Relaxed structures: LiTaO3

In LiTaO3, one Ta atom in 8 was replaced by Nb, Hf or W. All runs used one cell of 40 atoms, in which the atoms and the lattice relaxed.

W substituting for Ta in LiTaO3 (R3c), 1 in 8, spin-polarized, relaxed in PBE (VASP):
{"group": "R3", "cell": {"a": 10.39, "c": 13.89}, "sites": [["Li", "3a", 0, 0, 0.2255], ["Li", "3a", 0, 0, 0.7196], ["Li", "9b", 0.0002, 0.4976, 0.2189], ["Li", "9b", 0.166, 0.3339, 0.0543], ["O", "9b", 0.0235, 0.1708, 0.4304], ["O", "9b", 0.0237, 0.6724, 0.4308], ["O", "9b", 0.0256, 0.8591, 0.9288], ["O", "9b", 0.0258, 0.3565, 0.9287], ["O", "9b", 0.1453, 0.474, 0.4297], ["O", "9b", 0.147, 0.6719, 0.9304], ["O", "9b", 0.1613, 0.1432, 0.5975], ["O", "9b", 0.1632, 0.025, 0.093], ["Ta", "3a", 0, 0, 0.5002], ["Ta", "9b", 0.002, 0.5025, 0.5035], ["Ta", "9b", 0.1667, 0.8311, 0.3352], ["W", "3a", 0, 0, 0.006]]}
